Magnetic moments of Rb2BaV4O12 (P4/mmm)

The starting structure is that of Cs2SrV4O12 (P4/mmm), with Sr replaced by Ba, and Cs replaced by Rb.

Method
VASP relaxed the atoms and the lattice in PBE+U, with PBE PAW potentials (O, V_pv, Rb_sv, Ba_sv_GW), a 520 eV cutoff, Gaussian smearing of 0.05 eV, U = 3.25 eV on V d and 3×3×4 k-points along the computed cell's own vectors. r2SCAN was run once at that geometry, with no U, from the same starting spins. The spins are collinear and spin–orbit coupling is left out, so no moment has an orbital part. An atom's moment is the part within a sphere round it, so the atoms' moments needn't add up to the cell's.

Computing times, on virtual CPUs of a shared server
Method | k-points | Work | Runs | Total CPU time
PBE+U (VASP) | 3×3×4 | 1 cell of 19 atoms, relaxed | 4 | 75 min
r2SCAN (VASP) | 3×3×4 | 1 cell of 19 atoms, fixed geometry | 1 | 47 min
A total includes any relaxation, mostly from another method's geometry, and further runs for band edges, spin states, other properties or references, whose cells and meshes can differ.

A machine-learned potential finds that the relaxed structure, once disturbed, distorts and gains about 6 meV per atom or more. The PBE+U formation energy is against the pure elements, each relaxed by the same method but with no U on V. It includes the fitted corrections of Wang et al. (2021) that the Materials Project uses: −0.687 eV for each O and −1.700 eV for each V. In a test on known compounds, such values lay typically 0.05 eV per atom from measured enthalpies, and over 0.18 in one case of ten. It doesn't show whether the crystal is stable against other compounds.

Structure
The crystal is tetragonal, P4/mmm (No. 123), with a = 8.200 Å, c = 5.726 Å. These and the sites are of the conventional cell, and the computed one has 19 atoms.

Element | Site | Position | Spin moment in PBE+U (μB) | Spin moment in r2SCAN (μB)
O | 8r | 0.2997, 0.2997, 0.2414 | 0.00 | 0.00
O | 4l | 0, 0.2588, 0 | 0.00 | 0.00
V | 4j | 0.2180, 0.2180, 0 | 0.00 | 0.00
Rb | 2e | 0, 1/2, 1/2 | 0.00 | 0.00
Ba | 1d | 1/2, 1/2, 1/2 | 0.00 | 0.00

Results
Net spin moment of the 19-atom cell: PBE+U gives 0.00 μB, r2SCAN gives 0.00 μB
Formation energy: PBE+U gives −2.561 eV/atom
Volume: PBE+U gives 20.26 Å³ per atom

In PBE+U the state given has no atom with a moment of 0.1 μB or more, and a gap at the computed k-points. Its spins started with sizes of 3 μB on V. The crystal was first relaxed from a start with parallel spins, and two other patterns of signs were then tried at that geometry. Both ended with much the same moments as the first. An order that wasn't tried may lie lower. The relaxation kept the symmetry of the atoms and their starting spins. Any distortions of under 0.02 Å were then averaged out.